Computed properties of Cd3Mg4S6Se (R3m)

This crystal was built from Cd3Zn4S6Se (R3m; itself made from ZnS by substitution) by replacing Zn by Mg.

How was it computed?
Structure relaxed by r2SCAN in a DFT program. Also run on that structure: the hybrid HSE06. Relaxed separately: PBEsol.

Computing times, on virtual CPUs of a shared Intel Xeon server
Method | k-points | One run
r2SCAN | 7×7×7 | 4.3 min on 2 CPUs
PBEsol | 7×7×7 | 2.9 min on 2 CPUs
r2SCAN+SOC | 7×7×7 | 4.2 min on 6 CPUs
HSE06 | 4×4×4 | 2 min on 4 CPUs
DD-RSH-CAM | 4×4×4 | 3.1 min on 4 CPUs
One run is the wall time to compute the 14-atom cell from scratch, at fixed geometry with those k-points, plus any analysis of its bands, orbitals and charges, which differs between methods. One run of DD-RSH-CAM leaves out the run for its permittivity.

The formation energy's elemental references include the S8 molecule.

Where are the atoms?
data_Cd3Mg4S6Se
_symmetry_space_group_name_H-M 'R3m'
_symmetry_Int_Tables_number 160
_cell_length_a 4.099
_cell_length_b 4.099
_cell_length_c 70.217
_cell_angle_alpha 90
_cell_angle_beta 90
_cell_angle_gamma 120
loop_
_atom_site_label
_atom_site_fract_x
_atom_site_fract_y
_atom_site_fract_z
S1 0 0 0.035
S2 0 0 0.7508
S3 0 0 0.4628
S4 0 0 0.1786
S5 0 0 0.6072
S6 0 0 0.323
Mg1 0 0 0.0001
Mg2 0 0 0.428
Mg3 0 0 0.8559
Mg4 0 0 0.5723
Se1 0 0 0.8925
Cd1 0 0 0.7146
Cd2 0 0 0.1424
Cd3 0 0 0.2868

What does the calculation predict?
Property | Method and value
Band gap (eV) | r2SCAN gives 2.48, HSE06 gives 2.97, PBEsol gives 1.87
Formation energy (eV/atom) | r2SCAN gives −1.272, PBEsol gives −1.055
Volume per atom (Å³) | r2SCAN gives 24.32, PBEsol gives 23.95
Mean static permittivity | r2SCAN gives 7.4
Bulk modulus (GPa) | PBEsol gives 57

In r2SCAN the gap is direct; the valence edge is mainly S p and Se p; the conduction edge is mainly Cd s and S s.

What is known of its stability?
At 0 K, r2SCAN finds no imaginary vibration at the zone centre, though PBEsol finds a vibration that is very soft or unstable.